Relaxed structures: Li2O

Biaxial strain was applied to Li2O in the (111) plane. Positive strain is tensile. The atoms and the rest of the lattice relaxed, so that the only stress is the imposed one.

Li2O (Fm-3m), -1.6% biaxial strain in the (111) plane, relaxed in PBEsol (VASP):
{"group": "R-3m", "cell": {"a": 3.191, "c": 8.013}, "sites": [["Li", "6c", 0, 0, 0.2498], ["O", "3a", 0, 0, 0]]}

Li2O (Fm-3m), -0.8% biaxial strain in the (111) plane, relaxed in PBEsol (VASP):
{"group": "R-3m", "cell": {"a": 3.217, "c": 7.977}, "sites": [["Li", "6c", 0, 0, 0.2499], ["O", "3a", 0, 0, 0]]}

Li2O (Fm-3m), +0.8% biaxial strain in the (111) plane, relaxed in PBEsol (VASP):
{"group": "R-3m", "cell": {"a": 3.268, "c": 7.907}, "sites": [["Li", "6c", 0, 0, 0.2501], ["O", "3a", 0, 0, 0]]}

Li2O (Fm-3m), +1.6% biaxial strain in the (111) plane, relaxed in PBEsol (VASP):
{"group": "R-3m", "cell": {"a": 3.294, "c": 7.874}, "sites": [["Li", "6c", 0, 0, 0.2502], ["O", "3a", 0, 0, 0]]}

Li2O (Fm-3m), +1.6% biaxial strain in the (111) plane, other dimensions held, relaxed in PBEsol (VASP):
{"group": "R-3m", "cell": {"a": 3.294, "c": 7.942}, "sites": [["Li", "6c", 0, 0, 0.2501], ["O", "3a", 0, 0, 0]]}
